Relaxed structures: Zn6S5Se

One point defect at a time was put into Zn6S5Se: S vacancy (site 4 of 5); Zn vacancy (site 1 of 6); Zn vacancy (site 2 of 6). The perfect cell has 36 atoms. Its lattice was held, and the atoms relaxed.

A neutral S vacancy (site 4 of 5) in Zn6S5Se (P3m1), 36-atom cell, relaxed in PBEsol (GPAW):
{"group": "P31m", "cell": {"a": 6.611, "c": 18.739}, "sites": [["S", "1a", 0, 0, 0.1202], ["S", "2b", "1/3", "2/3", 0.1202], ["S", "2b", "1/3", "2/3", 0.6271], ["S", "3c", 0, 0.3207, 0.4694], ["S", "3c", 0, 0.3279, 0.7849], ["S", "3c", 0, 0.6656, 0.9523], ["Se", "3c", 0, 0.6621, 0.2936], ["Zn", "1a", 0, 0, 0.5336], ["Zn", "1a", 0, 0, 0.9945], ["Zn", "2b", "1/3", "2/3", 0.5028], ["Zn", "2b", "1/3", "2/3", 0.9952], ["Zn", "3c", 0, 0.3046, 0.6594], ["Zn", "3c", 0, 0.326, 0.345], ["Zn", "3c", 0, 0.6643, 0.8273], ["Zn", "3c", 0, 0.6664, 0.1625]]}

A neutral Zn vacancy (site 1 of 6) in Zn6S5Se (P3m1), 36-atom cell, relaxed in PBEsol (GPAW):
{"group": "P31m", "cell": {"a": 6.611, "c": 18.739}, "sites": [["S", "1a", 0, 0, 0.9507], ["S", "2b", "1/3", "2/3", 0.9553], ["S", "3c", 0, 0.3328, 0.1188], ["S", "3c", 0, 0.3332, 0.6295], ["S", "3c", 0, 0.6665, 0.4636], ["S", "3c", 0, 0.6728, 0.7951], ["Se", "1a", 0, 0, 0.2896], ["Se", "2b", "1/3", "2/3", 0.2892], ["Zn", "1a", 0, 0, 0.1579], ["Zn", "2b", "1/3", "2/3", 0.1573], ["Zn", "2b", "1/3", "2/3", 0.8291], ["Zn", "3c", 0, 0.3255, 0.9916], ["Zn", "3c", 0, 0.3333, 0.5064], ["Zn", "3c", 0, 0.6665, 0.3409], ["Zn", "3c", 0, 0.6669, 0.6735]]}

A neutral Zn vacancy (site 2 of 6) in Zn6S5Se (P3m1), 36-atom cell, spin-polarized, relaxed in PBEsol (GPAW):
{"group": "P31m", "cell": {"a": 6.611, "c": 18.739}, "sites": [["S", "1a", 0, 0, 0.4569], ["S", "1a", 0, 0, 0.7913], ["S", "2b", "1/3", "2/3", 0.4615], ["S", "2b", "1/3", "2/3", 0.7911], ["S", "3c", 0, 0.333, 0.9565], ["S", "3c", 0, 0.6659, 0.1225], ["S", "3c", 0, 0.6669, 0.626], ["Se", "3c", 0, 0.3014, 0.2942], ["Zn", "1a", 0, 0, 0.6664], ["Zn", "2b", "1/3", "2/3", 0.3377], ["Zn", "2b", "1/3", "2/3", 0.6661], ["Zn", "3c", 0, 0.3332, 0.1649], ["Zn", "3c", 0, 0.3333, 0.832], ["Zn", "3c", 0, 0.6661, 0.998], ["Zn", "3c", 0, 0.6763, 0.5002]]}
